Relaxed structures: AlPd

Films of AlPd with (110) faces were cut to different thicknesses. Each has the bulk's composition, and bare surfaces. The in-plane lattice was held at the bulk's, and all atoms relaxed.

The (110) surface of AlPd (Pm-3m), 4.3 Å film, relaxed in PBEsol (VASP):
4
Lattice="3.0426 0 0 0 4.3029 0 0 0 15.1517" pbc="T T F"
Pd 1.521 0 6.537
Al 0 2.151 6.535
Al 0 0 8.617
Pd 1.521 2.151 8.615
